Relaxed structures: Ir8Cu

Films of Ir8Cu with (100) faces were cut to different thicknesses. Each has the bulk's composition, and bare surfaces. Indices refer to the conventional cell of the ordered crystal (I4/mmm). On the cubic axes of the simpler crystal in which Cu and Ir aren't told apart, (100) is of the type {110}. The in-plane lattice was held at the bulk's, and all atoms relaxed.

The (100) surface of Ir8Cu (I4/mmm), 4.0 Å film, relaxed in r2SCAN:
9
Lattice="3.831 0 0 0 8.1169 0 0 0 15.7376" pbc="T T F"
Ir 0 0 6.623
Ir 0 2.724 6.647
Ir 0 5.393 6.647
Ir 1.916 1.364 7.869
Cu 1.916 4.058 7.869
Ir 1.916 6.753 7.869
Ir 0 0 9.115
Ir 0 2.724 9.091
Ir 0 5.393 9.091

The (100) surface of Ir8Cu (I4/mmm), 4.0 Å film, relaxed in PBEsol:
9
Lattice="3.8165 0 0 0 8.0857 0 0 0 15.7376" pbc="T T F"
Ir 0 0 6.623
Ir 0 2.712 6.647
Ir 0 5.374 6.647
Ir 1.908 1.353 7.869
Cu 1.908 4.043 7.869
Ir 1.908 6.733 7.869
Ir 0 0 9.115
Ir 0 2.712 9.091
Ir 0 5.374 9.091

The (100) surface of Ir8Cu (I4/mmm), 12.1 Å film, relaxed in r2SCAN:
27
Lattice="3.831 0 0 0 8.1169 0 0 0 23.8233" pbc="T T F"
Ir 0 0 6.606
Ir 0 2.774 6.675
Ir 0 5.343 6.675
Ir 1.916 1.345 7.757
Ir 1.916 6.772 7.757
Cu 1.916 4.058 7.894
Ir 0 0 9.202
Ir 0 2.672 9.237
Ir 0 5.445 9.237
Ir 1.916 1.373 10.546
Ir 1.916 6.744 10.546
Ir 1.916 4.058 10.564
Cu 0 0 11.912
Ir 0 2.698 11.912
Ir 0 5.419 11.912
Ir 1.916 1.373 13.278
Ir 1.916 4.058 13.259
Ir 1.916 6.744 13.278
Ir 0 0 14.621
Ir 0 2.672 14.587
Ir 0 5.445 14.587
Cu 1.916 4.058 15.929
Ir 1.916 1.345 16.066
Ir 1.916 6.772 16.066
Ir 0 2.774 17.148
Ir 0 5.343 17.148
Ir 0 0 17.217

The (100) surface of Ir8Cu (I4/mmm), 12.1 Å film, relaxed in PBEsol:
27
Lattice="3.8165 0 0 0 8.0857 0 0 0 23.8233" pbc="T T F"
Ir 0 0 6.62
Ir 0 2.762 6.689
Ir 0 5.323 6.689
Ir 1.908 1.339 7.775
Ir 1.908 6.747 7.775
Cu 1.908 4.043 7.906
Ir 0 0 9.221
Ir 0 2.665 9.25
Ir 0 5.421 9.25
Ir 1.908 1.367 10.549
Ir 1.908 6.719 10.549
Ir 1.908 4.043 10.568
Cu 0 0 11.912
Ir 0 2.688 11.912
Ir 0 5.398 11.912
Ir 1.908 1.367 13.275
Ir 1.908 4.043 13.256
Ir 1.908 6.719 13.275
Ir 0 0 14.602
Ir 0 2.665 14.574
Ir 0 5.421 14.574
Cu 1.908 4.043 15.917
Ir 1.908 1.339 16.048
Ir 1.908 6.747 16.048
Ir 0 2.762 17.134
Ir 0 5.323 17.134
Ir 0 0 17.203

The (100) surface of Ir8Cu (I4/mmm), 16.2 Å film, relaxed in r2SCAN:
36
Lattice="3.831 0 0 0 8.1169 0 0 0 27.8661" pbc="T T F"
Ir 0 0 6.594
Ir 0 2.775 6.671
Ir 0 5.341 6.671
Ir 1.916 1.34 7.743
Ir 1.916 6.777 7.743
Cu 1.916 4.058 7.894
Ir 0 0 9.196
Ir 0 2.674 9.236
Ir 0 5.443 9.236
Ir 1.916 1.37 10.53
Ir 1.916 6.747 10.53
Ir 1.916 4.058 10.571
Cu 0 0 11.894
Ir 0 2.701 11.897
Ir 0 5.416 11.897
Ir 1.916 1.383 13.264
Ir 1.916 4.058 13.274
Ir 1.916 6.734 13.264
Ir 0 0 14.592
Ir 0 2.676 14.602
Ir 0 5.441 14.602
Ir 1.916 1.357 15.97
Cu 1.916 4.058 15.972
Ir 1.916 6.76 15.97
Ir 0 0 17.296
Ir 0 2.689 17.336
Ir 0 5.428 17.336
Ir 1.916 1.385 18.63
Ir 1.916 6.732 18.63
Ir 1.916 4.058 18.67
Cu 0 0 19.972
Ir 0 2.718 20.123
Ir 0 5.399 20.123
Ir 1.916 1.283 21.195
Ir 1.916 6.834 21.195
Ir 1.916 4.058 21.272

The (100) surface of Ir8Cu (I4/mmm), 16.2 Å film, relaxed in PBEsol:
36
Lattice="3.8165 0 0 0 8.0857 0 0 0 27.8661" pbc="T T F"
Ir 0 0 6.619
Ir 0 2.763 6.695
Ir 0 5.322 6.695
Ir 1.908 1.335 7.77
Ir 1.908 6.751 7.77
Cu 1.908 4.043 7.913
Ir 0 0 9.223
Ir 0 2.667 9.256
Ir 0 5.419 9.256
Ir 1.908 1.364 10.541
Ir 1.908 6.722 10.541
Ir 1.908 4.043 10.582
Cu 0 0 11.903
Ir 0 2.691 11.905
Ir 0 5.394 11.905
Ir 1.908 1.374 13.267
Ir 1.908 4.043 13.276
Ir 1.908 6.712 13.267
Ir 0 0 14.59
Ir 0 2.669 14.599
Ir 0 5.417 14.599
Ir 1.908 1.351 15.961
Cu 1.908 4.043 15.963
Ir 1.908 6.734 15.961
Ir 0 0 17.284
Ir 0 2.679 17.325
Ir 0 5.407 17.325
Ir 1.908 1.376 18.61
Ir 1.908 4.043 18.643
Ir 1.908 6.71 18.61
Cu 0 0 19.953
Ir 0 2.708 20.096
Ir 0 5.378 20.096
Ir 1.908 1.279 21.171
Ir 1.908 4.043 21.247
Ir 1.908 6.806 21.171
